Mn3Si4 (I4/mmm)

The starting structure is a calculated one from the Alexandria database (agm002318582).

Method
The geometry is from r2SCAN (our DFT code, 500 eV cutoff) under symmetry constraints. Single-point runs followed with the hybrid HSE06 (our DFT code). Values from PBEsol (our DFT code) and the machine-learned potential MACE-MPA-0 follow a separate relaxation.

Computing times, on virtual CPUs of a shared Intel Xeon server
Method | k-points | One run
r2SCAN (our DFT code) | 12×12×12 | 1.9 min on 6 CPUs
r2SCAN (VASP) | 12×12×12 | not given
PBEsol (our DFT code) | 12×12×12 | 1.7 min on 2 CPUs
r2SCAN+rVV10 (our DFT code) | 12×12×12 | 2.2 min on 2 CPUs
HSE06 (our DFT code) | 11×11×11 | 3.4 min on 16 CPUs
HSEsol (our DFT code) | 11×11×11 | 3.5 min on 16 CPUs
MACE-MPA-0 | n/a | under 1 s on 1 CPU
PBEsol+DMFT (w2dynamics) | 12×12×12 | not given
One run is the wall time to compute the 7-atom cell from scratch, at fixed geometry with those k-points, plus any analysis of its bands, orbitals and charges, which differs between methods. DMFT's k-points and times are for primitive cells, which can have fewer atoms, and one run covers its bands and all the iterations of its loop.

r2SCAN tends to overstate a metal's moments. The formation energy's elemental references include antiferromagnetic fcc Mn. HSE06 tends to make a metal's bands too wide and its moments too large, so a GGA is often nearer to measurement. The density of states is a broadened average over interpolated bands, and can be 20% or more from the value at the Fermi level itself. Bulk Mn3Si4 was computed with parallel spins. At its relaxed geometry under PBEsol, one antiparallel start ends within 15 meV per magnetic atom, so the true order is left open. That test may not hold for r2SCAN, which finds much larger moments.

Properties
Property | r2SCAN | HSE06 | PBEsol | MACE-MPA-0
Formation energy (eV/atom) | −0.204 | n/a | −0.495 | −0.359
Spin moment per atom (μB) | 0.12 | 0.13 | 0.00 | n/a
Volume per atom (Å³) | 10.85 | n/a | 10.85 | 11.02
Bulk modulus (GPa) | n/a | n/a | 228 | 156
Density of states at E_F (states/eV per atom) | 0.39 | 0.20 | 0.64 | n/a
Shear modulus (GPa) | n/a | n/a | 107 | 56

It has no band gap in r2SCAN, and the states at the Fermi level are mainly Mn d. It has none in HSE06 or HSEsol either. Dynamical mean-field theory (PBEsol+DMFT in w2dynamics; U = 6 eV and J = 0.76 eV on Mn d) describes the paramagnet at 600 K. Such results depend on U and J. The paramagnet is a Fermi liquid. It has a mass enhancement of 1.4 and no large unscreened d moment.

Stability
At 0 K, PBEsol finds no imaginary vibration at the zone centre.

Structure
data_Mn3Si4
_symmetry_space_group_name_H-M 'I4/mmm'
_symmetry_Int_Tables_number 139
_cell_length_a 2.875
_cell_length_b 2.875
_cell_length_c 18.375
_cell_angle_alpha 90
_cell_angle_beta 90
_cell_angle_gamma 90
loop_
_atom_site_label
_atom_site_fract_x
_atom_site_fract_y
_atom_site_fract_z
Si1 0 0 0.2894
Si2 0 0 0.4277
Mn1 0 0 0
Mn2 0 0 0.1504